Crystal record: Au8Ag3 (C2/m)

The starting structure is a calculated one from the Alexandria database (agm005536120).

Method
The geometry is from r2SCAN (our DFT code, 500 eV cutoff) under symmetry constraints. Values from PBEsol (our DFT code) and the machine-learned potential PET-MAD-S 1.6 follow a separate relaxation.

Computing times, on virtual CPUs of a shared AMD EPYC server
Method | k-points | One run
r2SCAN (our DFT code) | 8×8×3 | 96 s on 1 CPU
r2SCAN (VASP) | 8×8×3 | not given
PBEsol (our DFT code) | 8×8×3 | 58 s on 1 CPU
OFR2 (VASP) | 8×8×3 | not given
r2SCAN+SOC (our DFT code) | 8×8×3 | 78 s on 4 CPUs
HSE06 (our DFT code) | 8×8×3 | 69 s on 8 CPUs
PET-MAD-S 1.6 | n/a | under 1 s on 1 CPU
One run is the wall time to compute the 11-atom cell from scratch, at fixed geometry with those k-points, plus any analysis of its bands, orbitals and charges, which differs between methods.

The density of states is a broadened average over interpolated bands, and can be 20% or more from the value at the Fermi level itself. The k-mesh alone can make changes of about 3% in the density of states, so its trend here is hardly resolved.

Structure
data_Au8Ag3
_symmetry_space_group_name_H-M 'C2/m'
_symmetry_Int_Tables_number 12
_cell_length_a 9.24
_cell_length_b 4.099
_cell_length_c 10.497
_cell_angle_alpha 90
_cell_angle_beta 104.95
_cell_angle_gamma 90
loop_
_atom_site_label
_atom_site_fract_x
_atom_site_fract_y
_atom_site_fract_z
Ag1 0 0 0
Ag2 0.0907 0 0.6357
Au1 0.1823 0 0.2724
Au2 0.7269 0 0.0903
Au3 0.3642 0 0.5461
Au4 0.455 0 0.1827

Stability
At 0 K, PBEsol finds no imaginary vibration at the zone centre.

Properties
Property | r2SCAN | PBEsol | PET-MAD-S 1.6
Formation energy (eV/atom) | −0.060 | −0.045 | −0.028
Volume per atom (Å³) | 17.46 | 16.88 | 17.72
Bulk modulus (GPa) | n/a | 159 | 114
Density of states within 0.4 eV of E_F (states/eV per atom) | 0.25 | 0.27 | n/a
Shear modulus (GPa) | n/a | 31 | 25
Debye temperature from elasticity (K) | n/a | 178 | 160
Highest phonon at Γ (cm⁻¹) | n/a | 156 | 139

It has no band gap in r2SCAN. It has none in HSE06 either.